Relaxed structures: HfSiO4

In HfSiO4, every Si atom was replaced by Ti or Sn. Each began in the structure of HfSiO4, and the atoms and the lattice relaxed within its symmetry.

HfTiO4 (I41/amd), held on the lattice of HfSiO4, relaxed in PBE (VASP):
{"group": "I4_1/amd", "origin": 2, "cell": {"a": 6.621, "c": 6.006}, "sites": [["Hf", "4b", 0, 0.25, 0.375], ["O", "16h", 0, 0.0534, 0.6804], ["Ti", "4a", 0, 0.25, 0.875]]}
